Relaxed structures: TiTaN2

Biaxial strain was applied to TiTaN2 in the (0001) plane. Positive strain is tensile. The atoms and the rest of the lattice relaxed, so that the only stress is the imposed one.

TiTaN2 (P3m1), unstable to distortion according to a learned potential, relaxed in r2SCAN (VASP):
{"group": "P3m1", "cell": {"a": 3.184, "c": 5.722}, "sites": [["N", "1b", "1/3", "2/3", 0.0311], ["N", "1c", "2/3", "1/3", 0.4971], ["Ta", "1c", "2/3", "1/3", 0.8496], ["Ti", "1b", "1/3", "2/3", 0.3722]]}

TiTaN2 (P3m1), +0.8% biaxial strain in the (0001) plane, relaxed in r2SCAN (VASP):
{"group": "P3m1", "cell": {"a": 3.211, "c": 5.677}, "sites": [["N", "1b", "1/3", "2/3", 0.0297], ["N", "1c", "2/3", "1/3", 0.4953], ["Ta", "1c", "2/3", "1/3", 0.8506], ["Ti", "1b", "1/3", "2/3", 0.3743]]}

TiTaN2 (P3m1), +0.8% biaxial strain in the (0001) plane, relaxed in PBEsol (Quantum ESPRESSO):
{"group": "P3m1", "cell": {"a": 3.183, "c": 5.654}, "sites": [["N", "1b", "1/3", "2/3", 0.0287], ["N", "1c", "2/3", "1/3", 0.4971], ["Ta", "1c", "2/3", "1/3", 0.851], ["Ti", "1b", "1/3", "2/3", 0.3731]]}

TiTaN2 (P3m1), +1.6% biaxial strain in the (0001) plane, relaxed in r2SCAN (VASP):
{"group": "P3m1", "cell": {"a": 3.236, "c": 5.632}, "sites": [["N", "1b", "1/3", "2/3", 0.0284], ["N", "1c", "2/3", "1/3", 0.4935], ["Ta", "1c", "2/3", "1/3", 0.8515], ["Ti", "1b", "1/3", "2/3", 0.3765]]}

TiTaN2 (P3m1), +1.6% biaxial strain in the (0001) plane, relaxed in PBEsol (Quantum ESPRESSO):
{"group": "P3m1", "cell": {"a": 3.208, "c": 5.609}, "sites": [["N", "1b", "1/3", "2/3", 0.0273], ["N", "1c", "2/3", "1/3", 0.4955], ["Ta", "1c", "2/3", "1/3", 0.8521], ["Ti", "1b", "1/3", "2/3", 0.3751]]}

TiTaN2 (P3m1), +2.4% biaxial strain in the (0001) plane, relaxed in r2SCAN (VASP):
{"group": "P3m1", "cell": {"a": 3.262, "c": 5.587}, "sites": [["N", "1b", "1/3", "2/3", 0.0273], ["N", "1c", "2/3", "1/3", 0.4917], ["Ta", "1c", "2/3", "1/3", 0.8524], ["Ti", "1b", "1/3", "2/3", 0.3786]]}

TiTaN2 (P3m1), +2.4% biaxial strain in the (0001) plane, relaxed in PBEsol (Quantum ESPRESSO):
{"group": "P3m1", "cell": {"a": 3.234, "c": 5.563}, "sites": [["N", "1b", "1/3", "2/3", 0.026], ["N", "1c", "2/3", "1/3", 0.4938], ["Ta", "1c", "2/3", "1/3", 0.8532], ["Ti", "1b", "1/3", "2/3", 0.377]]}

TiTaN2 (P3m1), +2.4% biaxial strain in the (0001) plane, other dimensions held, relaxed in r2SCAN (VASP):
{"group": "P3m1", "cell": {"a": 3.262, "c": 5.719}, "sites": [["N", "1b", "1/3", "2/3", 0.0277], ["N", "1c", "2/3", "1/3", 0.4957], ["Ta", "1c", "2/3", "1/3", 0.8512], ["Ti", "1b", "1/3", "2/3", 0.3754]]}

TiTaN2 (P3m1), +2.4% biaxial strain in the (0001) plane, other dimensions held, relaxed in PBEsol (Quantum ESPRESSO):
{"group": "P3m1", "cell": {"a": 3.234, "c": 5.698}, "sites": [["N", "1b", "1/3", "2/3", 0.0266], ["N", "1c", "2/3", "1/3", 0.4976], ["Ta", "1c", "2/3", "1/3", 0.8517], ["Ti", "1b", "1/3", "2/3", 0.3741]]}
